Relaxed structures: HfNbSe4

In HfNbSe4, every Se atom was replaced by S or Te. Each began in the structure of HfNbSe4, and the atoms and the lattice relaxed within its symmetry.

HfNbS4 (P-3m1), relaxed in r2SCAN+rVV10:
{"group": "P-3m1", "cell": {"a": 3.511, "c": 23.513}, "sites": [["Hf", "2c", 0, 0, 0.3733], ["Nb", "2c", 0, 0, 0.1231], ["S", "2d", "1/3", "2/3", 0.1855], ["S", "2d", "1/3", "2/3", 0.4367], ["S", "2d", "1/3", "2/3", 0.6901], ["S", "2d", "1/3", "2/3", 0.9393]]}

HfNbS4 (P-3m1), relaxed in rVV10:
{"group": "P-3m1", "cell": {"a": 3.548, "c": 23.45}, "sites": [["Hf", "2c", 0, 0, 0.3732], ["Nb", "2c", 0, 0, 0.1234], ["S", "2d", "1/3", "2/3", 0.1867], ["S", "2d", "1/3", "2/3", 0.4375], ["S", "2d", "1/3", "2/3", 0.6911], ["S", "2d", "1/3", "2/3", 0.9401]]}

HfNbTe4 (P-3m1), relaxed in r2SCAN+rVV10:
{"group": "P-3m1", "cell": {"a": 3.829, "c": 27.204}, "sites": [["Hf", "2c", 0, 0, 0.3734], ["Nb", "2c", 0, 0, 0.1226], ["Te", "2d", "1/3", "2/3", 0.1874], ["Te", "2d", "1/3", "2/3", 0.4398], ["Te", "2d", "1/3", "2/3", 0.6931], ["Te", "2d", "1/3", "2/3", 0.9419]]}

HfNbTe4 (P-3m1), relaxed in rVV10:
{"group": "P-3m1", "cell": {"a": 3.868, "c": 27.301}, "sites": [["Hf", "2c", 0, 0, 0.3734], ["Nb", "2c", 0, 0, 0.1228], ["Te", "2d", "1/3", "2/3", 0.1886], ["Te", "2d", "1/3", "2/3", 0.4409], ["Te", "2d", "1/3", "2/3", 0.6941], ["Te", "2d", "1/3", "2/3", 0.9426]]}

HfNbS4 (P-3m1), held on the lattice of HfNbSe4, relaxed in r2SCAN+rVV10:
{"group": "P-3m1", "cell": {"a": 3.632, "c": 24.833}, "sites": [["Hf", "2c", 0, 0, 0.37], ["Nb", "2c", 0, 0, 0.1208], ["S", "2d", "1/3", "2/3", 0.1779], ["S", "2d", "1/3", "2/3", 0.4281], ["S", "2d", "1/3", "2/3", 0.6881], ["S", "2d", "1/3", "2/3", 0.9365]]}

HfNbS4 (P-3m1), held on the lattice of HfNbSe4, relaxed in rVV10:
{"group": "P-3m1", "cell": {"a": 3.675, "c": 24.865}, "sites": [["Hf", "2c", 0, 0, 0.37], ["Nb", "2c", 0, 0, 0.1208], ["S", "2d", "1/3", "2/3", 0.1787], ["S", "2d", "1/3", "2/3", 0.4287], ["S", "2d", "1/3", "2/3", 0.6888], ["S", "2d", "1/3", "2/3", 0.937]]}
